Relaxed structures: SnS2

Superlattices of SnS2 and TiS2 were built with (001) interfaces. Each has n planes of Sn and then n of Ti, and n was varied. Each stands free: its atoms and lattice relaxed, so the two kinds of layer share one in-plane lattice. The two pure crystals are given unstrained, in the same structure.

SnS2 (Fd-3m), relaxed in PBEsol (Quantum ESPRESSO):
{"group": "Fd-3m", "origin": 2, "cell": {"a": 10.369}, "sites": [["S", "32e", 0.0016, 0.0016, 0.2484], ["Sn", "16c", 0, 0, 0]]}

TiSnS4 (Imma), 1 + 1 superlattice, relaxed in r2SCAN (VASP):
{"group": "Imma", "cell": {"a": 6.982, "b": 7.332, "c": 10.287}, "sites": [["S", "8h", 0, 0.0178, 0.7527], ["S", "8i", 0.2472, 0.25, 0.992], ["Sn", "4b", 0, 0, 0.5], ["Ti", "4d", 0.25, 0.25, 0.75]]}

TiSnS4 (Imma), 1 + 1 superlattice, relaxed in PBEsol (Quantum ESPRESSO):
{"group": "Imma", "cell": {"a": 6.856, "b": 7.321, "c": 10.165}, "sites": [["S", "8h", 0, 0.0175, 0.7563], ["S", "8i", 0.2416, 0.25, 0.9924], ["Sn", "4b", 0, 0, 0.5], ["Ti", "4d", 0.25, 0.25, 0.75]]}

TiSnS4 (P-4m2), 2 + 2 superlattice, relaxed in r2SCAN (VASP):
{"group": "P-4m2", "cell": {"a": 7.164, "c": 10.213}, "sites": [["S", "4j", 0, 0.2503, 0.3739], ["S", "4j", 0, 0.2653, 0.8842], ["S", "4k", 0.2516, 0.5, 0.6414], ["S", "4k", 0.266, 0.5, 0.121], ["Sn", "4j", 0, 0.2531, 0.6286], ["Ti", "4k", 0.244, 0.5, 0.8909]]}

TiSnS4 (P-4m2), 2 + 2 superlattice, relaxed in PBEsol (Quantum ESPRESSO):
{"group": "P-4m2", "cell": {"a": 7.082, "c": 10.104}, "sites": [["S", "4j", 0, 0.2552, 0.3719], ["S", "4j", 0, 0.2632, 0.8881], ["S", "4k", 0.257, 0.5, 0.6435], ["S", "4k", 0.2651, 0.5, 0.1238], ["Sn", "4j", 0, 0.2536, 0.6293], ["Ti", "4k", 0.2429, 0.5, 0.8938]]}
